Relaxed structures: Nb2C

The amount of S in Nb2C was varied, by putting it in place of one C atom in cells of 27, 18 and 12 atoms. In each cell the atoms and the lattice relaxed.

S substituting for C in Nb2C (P-3m1), 11.1% S, relaxed in PBE (GPAW):
{"group": "R-3m", "cell": {"a": 9.506, "c": 14.954}, "sites": [["C", "6c", 0, 0, 0.3336], ["C", "18f", 0, 0.3354, 0], ["Nb", "18h", 0.0962, 0.5481, 0.5807], ["Nb", "18h", 0.1106, 0.2213, 0.5834], ["Nb", "18h", 0.1111, 0.2222, 0.2514], ["S", "3a", 0, 0, 0]]}

S substituting for C in Nb2C (P-3m1), 16.7% S, relaxed in PBE (GPAW):
{"group": "P-31m", "cell": {"a": 5.52, "c": 9.975}, "sites": [["C", "1b", 0, 0, 0.5], ["C", "2c", "1/3", "2/3", 0], ["C", "2d", "1/3", "2/3", 0.5], ["Nb", "6k", 0, 0.3343, 0.6221], ["Nb", "6k", 0, 0.3555, 0.1294], ["S", "1a", 0, 0, 0]]}

S substituting for C in Nb2C (P-3m1), 25% S, relaxed in PBE (GPAW):
{"group": "C2/m", "cell": {"a": 9.947, "b": 6.442, "c": 7.453, "beta": 131.59}, "sites": [["C", "2b", 0, 0.5, 0], ["C", "4f", 0.25, 0.25, 0.5], ["Nb", "4i", 0.1965, 0.5, 0.6509], ["Nb", "4i", 0.2125, 0, 0.668], ["Nb", "8j", 0.039, 0.2634, 0.8221], ["S", "2a", 0, 0, 0]]}
